CdZnPbSe4 (I-4)

This crystal was modelled from CdZnSnSe4 (I-4) by replacing Sn by Pb.

We optimised the atoms and lattice with plane-wave HSE06 in VASP, keeping the symmetry. For comparison we relaxed it with r2SCAN (VASP) and the machine-learned potential PET-OMat-S.

Computing times, on virtual CPUs of a shared Intel Xeon server
Method | k-points | One run
HSE06 (VASP) | 3×3×3 | not given
r2SCAN (VASP) | 7×7×7 | not given
TPSS (VASP) | 7×7×7 | not given
TASK (GPAW) | 7×7×7 | 9 min on 4 CPUs
PBE0 (VASP) | 3×3×3 | not given
PET-OMat-S | n/a | under 1 s on 1 CPU
One run is the wall time to compute the 7-atom cell from scratch, at fixed geometry with those k-points, plus any analysis of its bands, orbitals and charges, which differs between methods. Semilocal runs correct the energies, forces and stresses of HSE06 (VASP) and PBE0 (VASP) for a coarse k-mesh, and a single run's time leaves them out.

Spin-orbit coupling is left out of the properties listed below, though the crystal holds Pb. The HSE06 k-mesh is coarse, which can put its gap about 0.05 eV off.

Band gap (eV): HSE06 gives 1.10, r2SCAN gives 0.54
Formation energy (eV/atom): HSE06 gives −0.493, r2SCAN gives −0.511, PET-OMat-S gives −0.400
Volume per atom (Å³): HSE06 gives 28.51, r2SCAN gives 28.28, PET-OMat-S gives 29.37
Bulk modulus (GPa): PET-OMat-S gives 25

In HSE06 the gap is direct; the valence edge is mainly Se p; the conduction edge is mainly Se p and Pb s. PBE0 typically makes a semiconductor's gap 0.5 eV too wide. The hybrid PBE0 in the program VASP disagrees on the band gap, giving 1.69 eV. PBEsol in the program VASP disagrees on the band gap, giving 0.13 eV.

At 0 K, PET-OMat-S finds no imaginary vibration in a supercell of 56 atoms.

The crystal is tetragonal (I-4). Its primitive cell in JSON:
{"lattice_angstrom": [[-2.9586, 2.9586, 5.7005], [2.9586, -2.9586, 5.7005], [2.9586, 2.9586, -5.7005]], "species": ["Zn", "Se", "Se", "Se", "Se", "Cd", "Pb"], "fractional": [[0.25, 0.75, 0.5], [0.4036, 0.8984, 0.0162], [0.1016, 0.1178, 0.5052], [0.8822, 0.3875, 0.9838], [0.6125, 0.5964, 0.4948], [0.0, 0.0, 0.0], [0.5, 0.5, 0.0]]}